Crystal record: MgIn2SnN4 (Pmm2)

MgIn2SnN4 was built from MgSc2SnN4 (Pm; itself made from GaAlN2 by substitution) by replacing Sc by In.

How was it computed?
Structure relaxed by HSE06 in our DFT code. Also run on that structure: RPA@r2SCAN (VASP). Relaxed separately: r2SCAN (our DFT code).

Computing times, on virtual CPUs of a shared AMD EPYC server
Method | k-points | One run
HSE06 (our DFT code) | 8×10×6 | 94 s on 6 CPUs
r2SCAN (our DFT code) | 8×10×6 | 1.8 min on 1 CPU
TM (VASP) | 8×10×6 | not given
RPA@r2SCAN (VASP) | n/a | not given
One run is the wall time to compute the 8-atom cell from scratch, at fixed geometry with those k-points, plus any analysis of its bands, orbitals and charges, which differs between methods. The RPA's time for a cell covers about twenty starts of its program, on the primitive cell and several k-meshes, which count as one run.

A machine-learned potential finds that this structure, once disturbed, distorts and gains at least 108 meV per atom. The RPA's numerical error is about 5 meV per atom in a crystal with a clear gap and 15 in one without, or at times three times that, so it doesn't resolve smaller differences.

Where are the atoms?
Orthorhombic, Pmm2 (No. 25), with a = 3.650 Å, b = 4.694 Å, c = 6.525 Å
N 1a (0, 0, 0.669), 1b (0, 1/2, 0.011), 1c (1/2, 0, 0.167), 1d (1/2, 1/2, 0.489)
Mg 1b (0, 1/2, 0.655)
In 1a (0, 0, 0.988), 1c (1/2, 0, 0.508)
Sn 1d (1/2, 1/2, 0.179)

What does the calculation predict?
Method | Band gap (eV) | Formation energy (eV/atom) | Volume per atom (Å³)
HSE06 | 0.91 | 0.000 | 13.98
r2SCAN | 0.22 | −0.162 | 14.09
RPA@r2SCAN | n/a | −0.123 | n/a

r2SCAN+SOC in our DFT code has no result, as its electronic state failed the program's own checks.

What is known of its stability?
At 0 K, PBEsol in our DFT code finds a vibration that is very soft or unstable.